Monoclinic W7Co from first principles

This crystal was modelled from W7Mo (C2/m; itself made from W by substitution) by replacing Mo by Co.

Method
We optimised the atoms and lattice with plane-wave r2SCAN, keeping the symmetry. For comparison we relaxed it with PBEsol and the machine-learned potential SevenNet-0.

Computing times, on virtual CPUs of a shared Intel Xeon (Granite Rapids) server
Method | k-points | One run
r2SCAN | 8×8×7 | 2.2 min on 8 CPUs
PBEsol | 8×8×7 | 2.2 min on 4 CPUs
r2SCAN+rVV10 | 8×8×7 | 2 min on 6 CPUs
SevenNet-0 | n/a | under 1 s on 1 CPU
One run is the wall time to compute the 8-atom cell from scratch, at fixed geometry with those k-points, plus any analysis of its bands, orbitals and charges, which differs between methods.

r2SCAN tends to overstate a metal's moments. The density of states is a broadened average over interpolated bands, and can be 20% or more from the value at the Fermi level itself. Bulk W7Co was computed with parallel spins. At its relaxed geometry under PBEsol, the lower of two antiparallel starts ends about 35 meV per magnetic atom lower, so the moment, gap and stability given are not the ground state's. That test may not hold for r2SCAN, which finds much larger moments.

Structure
The crystal is monoclinic (C2/m). Its primitive cell in POSCAR format:
W7Co
1.0
-5.1956 -0.0073 -0.0003
2.3598 -4.6287 -0.0003
0.9443 1.5438 5.1351
Co W
1 7
Direct
0 0 0
0.5 0.5 0
0 0 0.5
0.5 0.5 0.5
0.4975 0.0005 0.7521
0.0005 0.4975 0.7521
0.5025 0.9995 0.2479
0.9995 0.5025 0.2479

Properties
Property | r2SCAN | PBEsol | SevenNet-0
Formation energy (eV/atom) | 0.109 | 0.124 | 0.019
Spin moment per atom (μB) | 0.28 | 0.23 | n/a
Volume per atom (Å³) | 15.45 | 15.17 | 15.65
Bulk modulus (GPa) | n/a | n/a | 302
Density of states at E_F (states/eV per atom) | 0.46 | 0.71 | n/a

It has no band gap in r2SCAN, and the states at the Fermi level are mainly W d.

Stability
At 0 K, SevenNet-0 finds no imaginary vibration in a supercell of 64 atoms. In r2SCAN it is unstable against its elements.